Relaxed structures: W2MoNbSe8

In W2MoNbSe8 at 4 GPa, every Se atom was replaced by S or Te. Each began in the structure of W2MoNbSe8, and the atoms and the lattice relaxed at 4 GPa within its symmetry.

W2MoNbSe8 (P3m1), at 4 GPa, relaxed in rev-vdW-DF2 (VASP):
{"group": "P3m1", "cell": {"a": 3.294, "c": 24.865}, "sites": [["Mo", "1a", 0, 0, 0.375], ["Nb", "1c", "2/3", "1/3", 0.1255], ["Se", "1a", 0, 0, 0.056], ["Se", "1a", 0, 0, 0.1948], ["Se", "1a", 0, 0, 0.557], ["Se", "1a", 0, 0, 0.6921], ["Se", "1c", "2/3", "1/3", 0.3079], ["Se", "1c", "2/3", "1/3", 0.442], ["Se", "1c", "2/3", "1/3", 0.8075], ["Se", "1c", "2/3", "1/3", 0.9426], ["W", "1a", 0, 0, 0.875], ["W", "1c", "2/3", "1/3", 0.6246]]}

W2MoNbS8 (P3m1), at 4 GPa, relaxed in rev-vdW-DF2 (VASP):
{"group": "P3m1", "cell": {"a": 3.171, "c": 23.523}, "sites": [["Mo", "1a", 0, 0, 0.3751], ["Nb", "1c", "2/3", "1/3", 0.1255], ["S", "1a", 0, 0, 0.057], ["S", "1a", 0, 0, 0.194], ["S", "1a", 0, 0, 0.5579], ["S", "1a", 0, 0, 0.6912], ["S", "1c", "2/3", "1/3", 0.3089], ["S", "1c", "2/3", "1/3", 0.4413], ["S", "1c", "2/3", "1/3", 0.8082], ["S", "1c", "2/3", "1/3", 0.9415], ["W", "1a", 0, 0, 0.8748], ["W", "1c", "2/3", "1/3", 0.6246]]}

W2MoNbTe8 (P3m1), at 4 GPa, relaxed in rev-vdW-DF2 (VASP):
{"group": "P3m1", "cell": {"a": 3.505, "c": 26.798}, "sites": [["Mo", "1a", 0, 0, 0.3746], ["Nb", "1c", "2/3", "1/3", 0.1254], ["Te", "1a", 0, 0, 0.0553], ["Te", "1a", 0, 0, 0.1956], ["Te", "1a", 0, 0, 0.5566], ["Te", "1a", 0, 0, 0.6925], ["Te", "1c", "2/3", "1/3", 0.3071], ["Te", "1c", "2/3", "1/3", 0.4421], ["Te", "1c", "2/3", "1/3", 0.8074], ["Te", "1c", "2/3", "1/3", 0.9433], ["W", "1a", 0, 0, 0.8754], ["W", "1c", "2/3", "1/3", 0.6246]]}
